Tetragonal Hf2IrGe2 from first principles

This crystal was modelled from Ti2IrGe2 (P4/mbm) by replacing Ti by Ta, then replacing Ta by Hf.

How was it computed?
Structure relaxed by r2SCAN in the program VASP. Relaxed separately: the machine-learned potential MACE-MPA-0 and BEEF-vdW (VASP).

Computing times, on virtual CPUs of a shared AMD EPYC server
Method | k-points | One run
r2SCAN (VASP) | 6×6×8 | not given
r2SCAN (GPAW) | 6×6×8 | 2.6 min on 8 CPUs
BEEF-vdW (VASP) | 6×6×8 | not given
rSCAN (VASP) | 6×6×8 | not given
MACE-MPA-0 | n/a | under 1 s on 1 CPU
One run is the wall time to compute the 10-atom cell from scratch, at fixed geometry with those k-points, plus any analysis of its bands, orbitals and charges, which differs between methods.

BEEF-vdW is a GGA with nonlocal correlation for dispersion forces, fitted with surface chemistry in mind. The density of states is a broadened average over interpolated bands, and can be 20% or more from the value at the Fermi level itself.

Where are the atoms?
The crystal is tetragonal (P4/mbm). Its primitive cell in POSCAR format:
Hf2IrGe2
1.0
6.3757 0 0
0 6.3757 0
0 0 4.1855
Hf Ge Ir
4 4 2
Direct
0.1686 0.6686 0
0.8314 0.3314 0
0.3314 0.1686 0
0.6686 0.8314 0
0.3627 0.8627 0.5
0.6373 0.1373 0.5
0.1373 0.3627 0.5
0.8627 0.6373 0.5
0 0 0.5
0.5 0.5 0.5

What does the calculation predict?
Property | r2SCAN | MACE-MPA-0 | BEEF-vdW
Formation energy (eV/atom) | −0.794 | −0.709 | −0.675
Volume per atom (Å³) | 17.01 | 17.22 | 17.39
Bulk modulus (GPa) | n/a | 168 | n/a
Density of states at E_F (states/eV per atom) | 0.41 | n/a | 0.45

It has no band gap in r2SCAN, and the states at the Fermi level are mainly Hf d and Ir d.

What is known of its stability?
At 0 K, MACE-MPA-0 finds a vibration that is very soft or unstable.